Na2Li2ZrS2O2 (C2/m)

Na2Li2ZrS2O2 was derived from Na2Li2ZrO4 (C2/m) by replacing 50% of the O by S in an ordered pattern.

How was it computed?
We optimised the atoms and lattice with plane-wave HSE06 in VASP, keeping the symmetry. For comparison we relaxed it with r2SCAN (VASP) and the machine-learned potential MACE-MPA-0+D3(BJ).

Computing times, on virtual CPUs of a shared Intel Xeon server
Method | k-points | One run
HSE06 (VASP) | 4×4×4 | 13 min on 16 CPUs
r2SCAN (VASP) | 8×8×8 | 3.3 min on 8 CPUs
TASK (VASP) | 8×8×8 | 7.3 min on 2 CPUs
MACE-MPA-0+D3(BJ) | n/a | under 1 s on 1 CPU
One run is the wall time to compute the 9-atom cell from scratch, at fixed geometry with those k-points, plus any analysis of its bands, orbitals and charges, which differs between methods. Semilocal runs correct the energies, forces and stresses of HSE06 (VASP) for a coarse k-mesh, and a single run's time leaves them out.

The cell's proportions changed by 35% as it relaxed. A machine-learned potential finds that this structure, once disturbed, distorts and gains at least 25 meV per atom. The formation energy's elemental references include the S8 molecule. The HSE06 k-mesh is coarse, which can put its gap about 0.1 eV off.

Where are the atoms?
The crystal is monoclinic (C2/m). Its primitive cell in POSCAR format:
Na2Li2ZrS2O2
1.0
0 -3.3939 0
-5.9083 1.6969 0.82
0.1243 1.6969 -6.7603
Li S O Na Zr
2 2 2 2 1
Direct
0.6536 0.9566 0.3506
0.3464 0.0434 0.6494
0.7128 0.7835 0.6421
0.2872 0.2165 0.3579
0.5567 0.1941 0.9193
0.4433 0.8059 0.0807
0.8788 0.5246 0.233
0.1212 0.4754 0.767
0 0 0

What does the calculation predict?
Property | HSE06 | r2SCAN | MACE-MPA-0+D3(BJ)
Band gap (eV) | 2.59 | 1.89 | n/a
Formation energy (eV/atom) | −1.911 | −2.037 | −1.940
Volume per atom (Å³) | 15.02 | 14.95 | 14.43
Bulk modulus (GPa) | n/a | n/a | 60
Harmonic-mean electron mass (m_e) | n/a | 1.646 | n/a

In HSE06 the gap is indirect; the valence edge is mainly S p. mBJ in the program VASP has no result, as it failed a test of convergence.

What is known of its stability?
At 0 K, MACE-MPA-0+D3(BJ) finds it unstable, with imaginary vibration at the zone centre (down to 29i cm⁻¹).